Cs2LaAgI6 (P-3m1)

The starting structure is a calculated one from the Alexandria database (agm004931213).

We optimised the atoms and lattice with plane-wave PBEsol in Quantum ESPRESSO, keeping the symmetry. We then ran the hybrid HSE06 (VASP) and r2SCAN (VASP) on the result. For comparison we relaxed it with the machine-learned potential MACE-MPA-0.

Computing times, on virtual CPUs of a shared Intel Xeon server
Method | k-points | One run
PBEsol (Quantum ESPRESSO) | 4×4×4 | 2.6 min on 8 CPUs
r2SCAN (VASP) | 4×4×4 | not given
SCAN+rVV10 (VASP) | 4×4×4 | not given
HSE06 (VASP) | 2×2×2 | not given
MACE-MPA-0 | n/a | under 1 s on 1 CPU
One run is the wall time to compute the 10-atom cell from scratch, at fixed geometry with those k-points, plus any analysis of its bands, orbitals and charges, which differs between methods.

Spin-orbit coupling is left out of the properties listed below, though the crystal holds I. The formation energy's elemental references include the I2 molecule.

{"space_group": "P-3m1 (No. 164)", "abc_angstrom": [8.362, 8.362, 7.056], "angles": [90, 90, 120], "sites": [["Ag", "1a", 0, 0, 0], ["I", "6i", 0.3465, 0.1733, 0.2382], ["Cs", "2d", 0.3333, 0.6667, 0.2493], ["La", "1b", 0, 0, 0.5]]}

At 0 K, PBEsol finds almost no stiffness against one strain.

Property | Method and value
Band gap (eV) | PBEsol gives 2.34, HSE06 gives 3.39, r2SCAN gives 2.82
Formation energy (eV/atom) | PBEsol gives −1.472, MACE-MPA-0 gives −1.460
Volume per atom (Å³) | PBEsol gives 42.73, MACE-MPA-0 gives 47.47
Harmonic-mean electron mass (m_e) | r2SCAN gives 0.709
Harmonic-mean hole mass (m_e) | r2SCAN gives 1.12
Highest TO phonon at Γ (cm⁻¹) | PBEsol gives 151, MACE-MPA-0 gives 138

In PBEsol the gap is indirect; the valence edge is mainly I p.